Relaxed structures: GdPd2Al3

In GdPd2Al3, every Al atom was replaced by Ga or In. Each began in the structure of GdPd2Al3, and the atoms and the lattice relaxed within its symmetry.

GdPd2Al3 (P6/mmm), spin-polarized, relaxed in PBEsol (our DFT code):
{"group": "P6/mmm", "cell": {"a": 5.357, "c": 4.19}, "sites": [["Al", "3g", 0, 0.5, 0.5], ["Gd", "1a", 0, 0, 0], ["Pd", "2c", "1/3", "2/3", 0]]}

GdPd2Al3 (P6/mmm), spin-polarized, relaxed in r2SCAN (VASP):
{"group": "P6/mmm", "cell": {"a": 5.384, "c": 4.211}, "sites": [["Al", "3g", 0, 0.5, 0.5], ["Gd", "1a", 0, 0, 0], ["Pd", "2c", "1/3", "2/3", 0]]}

GdPd2Al3 (P6/mmm), spin-polarized, relaxed in mBEEF (VASP):
{"group": "P6/mmm", "cell": {"a": 5.395, "c": 4.152}, "sites": [["Al", "3g", 0, 0.5, 0.5], ["Gd", "1a", 0, 0, 0], ["Pd", "2c", "1/3", "2/3", 0]]}

GdPd2Al3 (P6/mmm), spin-polarized, relaxed in HSE06 (our DFT code):
{"group": "P6/mmm", "cell": {"a": 5.412, "c": 4.188}, "sites": [["Al", "3g", 0, 0.5, 0.5], ["Gd", "1a", 0, 0, 0], ["Pd", "2c", "1/3", "2/3", 0]]}

GdPd2Ga3 (P6/mmm), spin-polarized, relaxed in r2SCAN (VASP):
{"group": "P6/mmm", "cell": {"a": 5.329, "c": 4.26}, "sites": [["Ga", "3g", 0, 0.5, 0.5], ["Gd", "1a", 0, 0, 0], ["Pd", "2c", "1/3", "2/3", 0]]}

GdPd2Ga3 (P6/mmm), spin-polarized, relaxed in HSE06 (our DFT code):
{"group": "P6/mmm", "cell": {"a": 5.361, "c": 4.242}, "sites": [["Ga", "3g", 0, 0.5, 0.5], ["Gd", "1a", 0, 0, 0], ["Pd", "2c", "1/3", "2/3", 0]]}

GdPd2In3 (P6/mmm), spin-polarized, unstable to distortion according to a learned potential, relaxed in r2SCAN (VASP):
{"group": "P6/mmm", "cell": {"a": 5.778, "c": 4.444}, "sites": [["Gd", "1a", 0, 0, 0], ["In", "3g", 0, 0.5, 0.5], ["Pd", "2c", "1/3", "2/3", 0]]}

GdPd2In3 (P6/mmm), spin-polarized, unstable to distortion according to a learned potential, relaxed in mBEEF (VASP):
{"group": "P6/mmm", "cell": {"a": 5.772, "c": 4.409}, "sites": [["Gd", "1a", 0, 0, 0], ["In", "3g", 0, 0.5, 0.5], ["Pd", "2c", "1/3", "2/3", 0]]}

GdPd2In3 (P6/mmm), spin-polarized, unstable to distortion according to a learned potential, relaxed in HSE06 (our DFT code):
{"group": "P6/mmm", "cell": {"a": 5.782, "c": 4.44}, "sites": [["Gd", "1a", 0, 0, 0], ["In", "3g", 0, 0.5, 0.5], ["Pd", "2c", "1/3", "2/3", 0]]}

GdPd2Ga3 (P6/mmm), held on the lattice of GdPd2Al3, spin-polarized, relaxed in PBEsol (our DFT code):
{"group": "P6/mmm", "cell": {"a": 5.357, "c": 4.19}, "sites": [["Ga", "3g", 0, 0.5, 0.5], ["Gd", "1a", 0, 0, 0], ["Pd", "2c", "1/3", "2/3", 0]]}

GdPd2Ga3 (P6/mmm), held on the lattice of GdPd2Al3, spin-polarized, relaxed in r2SCAN (VASP):
{"group": "P6/mmm", "cell": {"a": 5.384, "c": 4.211}, "sites": [["Ga", "3g", 0, 0.5, 0.5], ["Gd", "1a", 0, 0, 0], ["Pd", "2c", "1/3", "2/3", 0]]}

GdPd2Ga3 (P6/mmm), held on the lattice of GdPd2Al3, spin-polarized, relaxed in HSE06 (our DFT code):
{"group": "P6/mmm", "cell": {"a": 5.412, "c": 4.189}, "sites": [["Ga", "3g", 0, 0.5, 0.5], ["Gd", "1a", 0, 0, 0], ["Pd", "2c", "1/3", "2/3", 0]]}
